SnTiGe2Te2 (P4mm)

This crystal was built from ZrTiGe2Te2 (P4mm) by replacing Zr by Sn.

Structure relaxed by PBEsol in a DFT program. Relaxed separately: the hybrid HSE06.

Computing times, on virtual CPUs of a shared AMD EPYC server
Method | k-points | One run
PBEsol | 10×10×5 | 36 s on 1 CPU
HSE06 | 10×10×5 | 60 s on 8 CPUs
One run is the wall time to compute the 6-atom cell from scratch, at fixed geometry with those k-points, plus any analysis of its bands, orbitals and charges, which differs between methods.

HSE06 tends to make a metal's bands too wide and its moments too large, so a GGA is often nearer to measurement. The density of states is a broadened average over interpolated bands, and can be 20% or more from the value at the Fermi level itself.

The crystal is tetragonal (P4mm). Its primitive cell in extended XYZ format, in Å:
6
Lattice="3.8333 0 0 0 3.8333 0 0 0 8.9342" pbc="T T T"
Ti 1.917 1.917 4.25
Ge 1.917 0 2.245
Ge 0 1.917 2.245
Sn 0 0 8.855
Te 0 0 5.159
Te 1.917 1.917 7.324

At 0 K, PBEsol finds no imaginary vibration at the zone centre.

Property | PBEsol | HSE06
Formation energy (eV/atom) | −0.250 | −0.161
Volume per atom (Å³) | 21.88 | 22.22
Bulk modulus (GPa) | 73 | 71
Density of states at E_F (states/eV per atom) | 0.43 | 0.31
Shear modulus (GPa) | 30 | 22
Debye temperature from elasticity (K) | 245 | 212
Highest phonon at Γ (cm⁻¹) | 215 | 226

It has no band gap in PBEsol, and the states at the Fermi level are mainly Ti d, Te p and Ge p. It has none in HSE06 either. r2SCAN in a DFT program has no result, as it relaxes the crystal to another structure. The machine-learned potential SevenNet-0 has no result, as it relaxes the crystal to another structure.